Crystal record: Sn2Hg2STe2Se (Pm)

Sn2Hg2STe2Se was derived from Sn2Ge2SSe3 (Pm; itself made from GeSe by substitution) by replacing 66.7% of the Se by Te in an ordered pattern, then replacing Ge by Hg.

How was it computed?
r2SCAN+rVV10: meta-GGA DFT (our DFT code), gave the structure
rVV10: plane-wave DFT (our DFT code), relaxed for itself
vdW-DF2: plane-wave DFT (VASP), relaxed for itself

Computing times, on virtual CPUs of a shared AMD EPYC server
Method | k-points | One run
r2SCAN+rVV10 (our DFT code) | 8×9×3 | 2.3 min on 1 CPU
rVV10 (our DFT code) | 8×9×3 | 1.9 min on 1 CPU
vdW-DF2 (VASP) | 8×9×3 | not given
r2SCAN (our DFT code) | 8×9×3 | 88 s on 1 CPU
HSE06 (our DFT code) | 8×9×3 | 94 s on 8 CPUs
One run is the wall time to compute the 8-atom cell from scratch, at fixed geometry with those k-points, plus any analysis of its bands, orbitals and charges, which differs between methods.

An atom moved by 1.0 Å as the cell relaxed, so its bonds may not be those that it was built with. A machine-learned potential finds that this structure, once disturbed, distorts and gains at least 10 meV per atom. The formation energy's elemental references include the S8 molecule. vdW-DF2 is the second nonlocal van der Waals functional, made for molecules. The density of states is a broadened average over interpolated bands, and can be 20% or more from the value at the Fermi level itself.

Where are the atoms?
The crystal is monoclinic (Pm). Its primitive cell in extended XYZ format, in Å:
8
Lattice="4.2581 0 -0.3026 0 4.1513 0 -0.8302 0 12.2889" pbc="T T T"
S 2.367 0 1.757
Hg 3.057 0 10.238
Hg 0.761 2.076 7.636
Te 0.949 2.076 10.619
Te 0.442 2.076 4.547
Se 2.825 0 7.33
Sn 0.722 2.076 1.365
Sn 2.59 0 4.452

What does the calculation predict?
Property | r2SCAN+rVV10 | rVV10 | vdW-DF2
Formation energy (eV/atom) | −0.225 | −0.204 | −0.145
Volume per atom (Å³) | 27.02 | 29.04 | 33.25
Density of states at E_F (states/eV per atom) | 0.31 | 0.39 | 0.44
Highest phonon at Γ (cm⁻¹) | 208 | 178 | n/a

It has no band gap in r2SCAN+rVV10. It has none in HSE06 either.

What is known of its stability?
At 0 K, r2SCAN+rVV10 finds no imaginary vibration at the zone centre.